Computed properties of Mg5Co6Al (Immm)

This crystal was built from Mg5Pt6Al (Immm) by replacing Pt by Co.

Method
We optimised the atoms and lattice with plane-wave r2SCAN in our DFT code, keeping the symmetry. We then ran PBEsol+SOC (VASP) on the result. For comparison we relaxed it with PBEsol (our DFT code).

Computing times, on virtual CPUs of a shared AMD EPYC server
Method | k-points | One run
r2SCAN (our DFT code) | 7×7×7 | 1.9 min on 2 CPUs
PBEsol (our DFT code) | 7×7×7 | 2 min on 1 CPU
PBEsol+SOC (VASP) | 7×7×7 | not given
mBEEF (VASP) | 7×7×7 | not given
r2SCAN+rVV10 (our DFT code) | 7×7×7 | 61 s on 2 CPUs
HSE06 (our DFT code) | 7×7×7 | 3.2 min on 16 CPUs
One run is the wall time to compute the 12-atom cell from scratch, at fixed geometry with those k-points, plus any analysis of its bands, orbitals and charges, which differs between methods.

A machine-learned potential finds that this structure, once disturbed, distorts and gains at least 8 meV per atom. r2SCAN tends to overstate a metal's moments. Bulk Mg5Co6Al was computed with parallel spins. At its relaxed geometry under PBEsol, one antiparallel start ends within 15 meV per magnetic atom, so the true order is left open. That test may not hold for r2SCAN, which finds much larger moments. A review of the runs doubts the spin moment per atom from PBEsol+SOC (VASP), as the result may owe much to the strain of another method's geometry.

Structure
The crystal is orthorhombic (Immm). Its primitive cell in POSCAR format:
Mg5Co6Al
1.0
-4.4666 0 0
0 5.7967 0
2.2333 -2.8983 -6.6331
Mg Al Co
5 1 6
Direct
0 0 0
0.6868 0.6868 0.3735
0.3132 0.3132 0.6265
0.3453 0.8453 0.6906
0.6547 0.1547 0.3094
0 0.5 0
0.5 0.6934 0
0.5 0.3066 0
0.8395 0.1401 0.679
0.1605 0.8599 0.321
0.8395 0.5389 0.679
0.1605 0.4611 0.321

Properties
Method | Formation energy (eV/atom) | Spin moment per atom (μB) | Volume per atom (Å³) | Bulk modulus (GPa)
r2SCAN | 0.151 | 0.69 | 14.31 | 82
PBEsol | 0.132 | 0.27 | 13.17 | 98
PBEsol+SOC | n/a | 0.54 | n/a | n/a

It has no band gap in r2SCAN, and the states at the Fermi level are mainly Co d.

Stability
At 0 K, PBEsol finds it unstable, with imaginary vibration at the zone centre (down to 43i cm⁻¹). In r2SCAN it is unstable against its elements.